Bi2Cr2O7 (Fd-3m)

The starting structure is that of Cd2Sb2O7 (Fd-3m), with Cd replaced by Cr, and Sb replaced by Bi.

Method
VASP relaxed the atoms and the lattice in PBE+U, with PBE PAW potentials (O, Cr_pv, Bi), a 520 eV cutoff, Gaussian smearing of 0.05 eV, U = 3.7 eV on Cr d and 4×4×4 k-points along the computed cell's own vectors. r2SCAN was run once at that geometry, with no U, from the same starting spins. Its potential for Cr has the 3p shell in the core. The spins are collinear and spin–orbit coupling is left out, so no moment has an orbital part. An atom's moment is the part within a sphere round it, so the atoms' moments needn't add up to the cell's. In a test, such moments on V to Ni lay typically 0.2 to 0.4 μB from measured ordered moments. In a test, a search of spin orders like the one below ended with antiparallel spins for three in four known antiferromagnets, and with parallel ones for seven in eight ferromagnets.

Computing times, on virtual CPUs of a shared server
Method | k-points | Work | Runs | Total CPU time
PBE+U (VASP) | 4×4×4 | 1 cell of 22 atoms, relaxed | 5 | 3.6 h
r2SCAN (VASP) | 4×4×4 | 1 cell of 22 atoms, fixed geometry | 1 | 26 min
A total includes any relaxation, mostly from another method's geometry, and further runs for band edges, spin states, other properties or references, whose cells and meshes can differ.

A machine-learned potential finds that the relaxed structure, once disturbed, distorts and gains about 349 meV per atom or more. In a metal, r2SCAN tends to overstate moments. The PBE+U formation energy is against the pure elements, each relaxed by the same method but with no U on Cr. It includes the fitted corrections of Wang et al. (2021) that the Materials Project uses: −0.687 eV for each O and −1.999 eV for each Cr. In a test on known compounds, such values lay typically 0.05 eV per atom from measured enthalpies, and over 0.18 in one case of ten. It doesn't show whether the crystal is stable against other compounds.

Structure
The crystal is cubic (Fd-3m). Its 22-atom cell in extended XYZ format, in Å:
22
Lattice="0 5.333 5.333 5.333 0 5.333 5.333 5.333 0" pbc="T T T"
O 5.333 5.333 2.303
O 5.333 5.333 8.363
O 5.333 2.303 5.333
O 5.333 8.363 5.333
O 2.303 5.333 5.333
O 8.363 5.333 5.333
O 2.666 2.666 0.363
O 2.666 2.666 4.97
O 2.666 0.363 2.666
O 2.666 4.97 2.666
O 0.363 2.666 2.666
O 4.97 2.666 2.666
O 7.999 7.999 7.999
O 5.333 5.333 5.333
Cr 6.666 4 4
Cr 4 6.666 4
Cr 4 4 6.666
Cr 6.666 6.666 6.666
Bi 1.333 4 4
Bi 4 1.333 4
Bi 4 4 1.333
Bi 1.333 1.333 1.333

Spin moments in μB, in the same order of atoms:
PBE+U: −0.01 −0.01 −0.01 −0.01 −0.01 −0.01 −0.01 −0.01 −0.01 −0.01 −0.01 −0.01 −0.11 −0.11 3.73 3.73 3.73 3.73 0.02 0.02 0.02 0.02
r2SCAN: 0.00 0.00 0.00 0.00 0.00 0.00 0.00 0.00 0.00 0.00 0.00 0.00 −0.18 −0.18 3.69 3.69 3.69 3.69 0.02 0.02 0.02 0.02

Results
Net spin moment of the 22-atom cell: PBE+U gives 15.53 μB, r2SCAN gives 15.20 μB
Formation energy: PBE+U gives −1.366 eV/atom
Volume: PBE+U gives 13.79 Å³ per atom

In PBE+U the state given has parallel spins, and no gap or one of under 0.1 eV. Its spins started with sizes of 4 μB on Cr. The crystal was first relaxed from a start with parallel spins, and two other patterns of signs were then tried at that geometry. The first state is the one given. The nearest other had antiparallel spins that don't cancel, with a net moment of 7.63 μB for this cell, and lay 12 meV per atom of Cr above it. An order that wasn't tried may lie lower. The relaxation kept the symmetry of the atoms and their starting spins. Any distortions of under 0.02 Å were then averaged out.